Computed properties of Zn2SiSeS3 (P1)

This crystal was derived from Hg2SiS4 (I-4) by replacing 25% of the S by Se in an ordered pattern, then replacing Hg by Zn.

r2SCAN: meta-GGA DFT (our DFT code), gave the structure
HSE06: hybrid DFT (our DFT code), relaxed for itself
PBEsol: plane-wave DFT (our DFT code), relaxed for itself
PET-OMAD-S: machine-learned potential, relaxed for itself

Computing times, on virtual CPUs of a shared AMD EPYC server
Method | k-points | One run
r2SCAN (our DFT code) | 8×8×10 | 3.1 min on 2 CPUs
PBEsol (our DFT code) | 8×8×10 | 3.3 min on 1 CPU
HSE06 (our DFT code) | 8×8×10 | 2.1 min on 12 CPUs
HSE06 (VASP) | 4×4×6 | not given
PET-OMAD-S | n/a | under 1 s on 1 CPU
One run is the wall time to compute the 7-atom cell from scratch, at fixed geometry with those k-points, plus any analysis of its bands, orbitals and charges, which differs between methods.

The formation energy's elemental references include the S8 molecule.

The crystal is triclinic (P1). Its primitive cell in POSCAR format:
Zn2SiSeS3
1.0
-2.6332 2.5953 5.3341
2.6045 -2.6714 5.3578
2.6061 2.6444 -5.3726
Si Se S Zn
1 1 3 2
Direct
0.502 0.4929 0.9995
0.4184 0.8859 0.0421
0.1325 0.1517 0.5323
0.8441 0.3756 0.981
0.6146 0.5959 0.4586
0.9939 0.0008 0.9994
0.2446 0.7473 0.487

Zn has 3 S at 2.33 to 2.37 and 1 Se at 2.44 to 2.46 Å; Si has 3 S at 2.14 to 2.15 and 1 Se at 2.28 Å.

Property | r2SCAN | HSE06 | PBEsol | PET-OMAD-S
Band gap (eV) | 2.82 | 3.38 | 2.29 | n/a
Formation energy (eV/atom) | −0.828 | −0.801 | −0.695 | −0.697
Volume per atom (Å³) | 20.85 | 21.17 | 20.24 | 20.24
Bulk modulus (GPa) | n/a | n/a | n/a | 48
Harmonic-mean electron mass (m_e) | 0.256 | 0.244 | n/a | n/a
Highest TO phonon at Γ (cm⁻¹) | 513 | n/a | 509 | 508

In r2SCAN the valence edge is mainly S p and Se p.

At 0 K, r2SCAN finds no imaginary vibration at the zone centre.